Crystal record: BeCuS2 (P-4m2)

BeCuS2 was built from BeZnS2 (P-4m2; itself made from ZnS by substitution) by replacing Zn by Cu.

Method
Structure relaxed by PBEsol in the program VASP. Relaxed separately: the machine-learned potential PET-OMat-S, r2SCAN (GPAW) and LDA (Quantum ESPRESSO).

Computing times, on virtual CPUs of a shared Intel Xeon server
Method | k-points | One run
PBEsol (VASP) | 11×11×8 | not given
LDA (Quantum ESPRESSO) | 11×11×8 | 3.1 min on 1 CPU
r2SCAN (GPAW) | 11×11×8 | not given
PET-OMat-S | n/a | under 1 s on 1 CPU
One run is the wall time to compute the 4-atom cell from scratch, at fixed geometry with those k-points, plus any analysis of its bands, orbitals and charges, which differs between methods.

The formation energy's elemental references include the S8 molecule. The Fermi velocity is from interpolated bands, which at times puts it 10 to 20% too low. The density of states is a broadened average over interpolated bands, and can be 20% or more from the value at the Fermi level itself.

Structure
The crystal is tetragonal (P-4m2). Its primitive cell in POSCAR format:
BeCuS2
1.0
3.4112 0 0
0 3.4112 0
0 0 5.299
Be S Cu
1 2 1
Direct
0.5 0.5 0.5
0 0.5 0.7271
0.5 0 0.2729
0 0 0

Properties
Property | PBEsol | PET-OMat-S | r2SCAN | LDA
Formation energy (eV/atom) | −0.611 | −0.582 | −0.707 | −0.708
Volume per atom (Å³) | 15.42 | 15.96 | 15.90 | 14.93
Bulk modulus (GPa) | 94 | 84 | n/a | n/a
Density of states at E_F (states/eV per atom) | 0.54 | n/a | 0.56 | 0.51
Shear modulus (GPa) | 36 | 30 | n/a | n/a
Debye temperature from elasticity (K) | 418 | 387 | n/a | n/a
Highest phonon at Γ (cm⁻¹) | 577 | 544 | n/a | n/a
Mean Fermi velocity (10⁵ m/s) | 3.1 | n/a | 3.0 | 3.2

It has no band gap in PBEsol, and the states at the Fermi level are mainly S p and Cu d.

Stability
At 0 K, PBEsol finds no imaginary vibration at the zone centre.